Crystal record: LiNbRuSi (F-43m)

The starting structure is a calculated one from the Open Quantum Materials Database.

We optimised the atoms and lattice with plane-wave PBEsol in VASP, keeping the symmetry. For comparison we relaxed it with the hybrid HSE06 (VASP), the machine-learned potential PET-OMat-S+D3(BJ) and r2SCAN (GPAW).

Computing times, on virtual CPUs of a shared Intel Xeon server
Method | k-points | One run
PBEsol (VASP) | 8×8×8 | not given
r2SCAN (GPAW) | 8×8×8 | 40 s on 2 CPUs
r2SCANh (VASP) | 4×4×4 | not given
HSE06 (VASP) | 4×4×4 | not given
RPA@r2SCAN (VASP) | n/a | not given
PET-OMat-S+D3(BJ) | n/a | under 1 s on 1 CPU
PBEsol+DMFT (w2dynamics) | 18×18×18 | not given
One run is the wall time to compute the 4-atom cell from scratch, at fixed geometry with those k-points, plus any analysis of its bands, orbitals and charges, which differs between methods. Semilocal runs correct the energies, forces and stresses of r2SCANh (VASP) and HSE06 (VASP) for a coarse k-mesh, and a single run's time leaves them out. The RPA's time for a cell covers about twenty starts of its program, on the primitive cell and several k-meshes, which count as one run. DMFT's k-points and times are for primitive cells, which can have fewer atoms, and one run covers its bands and all the iterations of its loop.

The HSE06 k-mesh is coarse, which can put its gap about 0.05 eV off.

The crystal is cubic (F-43m). Its primitive cell in POSCAR format:
LiNbRuSi
1.0
0 2.9924 2.9924
2.9924 0 2.9924
2.9924 2.9924 0
Li Si Nb Ru
1 1 1 1
Direct
0 0 0
0.25 0.25 0.25
0.75 0.75 0.75
0.5 0.5 0.5

Property | PBEsol | HSE06 | PET-OMat-S+D3(BJ) | r2SCAN
Band gap (eV) | 0.24 | 0.86 | n/a | 0.46
Formation energy (eV/atom) | −0.547 | −0.680 | −0.587 | −0.566
Volume per atom (Å³) | 13.40 | 13.38 | 13.35 | 13.65
Bulk modulus (GPa) | 194 | n/a | 191 | 190
Harmonic-mean electron mass (m_e) | n/a | 0.317 | n/a | 0.314
Harmonic-mean hole mass (m_e) | n/a | 0.53 | n/a | 0.59
Shear modulus (GPa) | 96 | n/a | 103 | 95
Debye temperature from elasticity (K) | 513 | n/a | 533 | 514
Highest TO phonon at Γ (cm⁻¹) | 470 | n/a | 473 | 474

Dynamical mean-field theory (PBEsol+DMFT in w2dynamics; U = 3 eV and J = 0.48 eV on Nb d; U = 4.7 eV and J = 0.62 eV on Ru d) describes the paramagnet at 600 K. Such results depend on U and J, and a gap is typically 0.6 eV off. The paramagnet is an insulator, whose gap is set by a wide band with few states. It has a gap of about 0.3 eV and no large unscreened d moment.

At 0 K, PBEsol finds no imaginary vibration at the zone centre. The RPA's numerical error is about 5 meV per atom in a crystal with a clear gap and 15 in one without, or at times three times that, so it doesn't resolve smaller differences. In RPA@r2SCAN (VASP), at the PBEsol geometry and so with some strain energy, this crystal's formation energy from the elements is −0.510 eV/atom.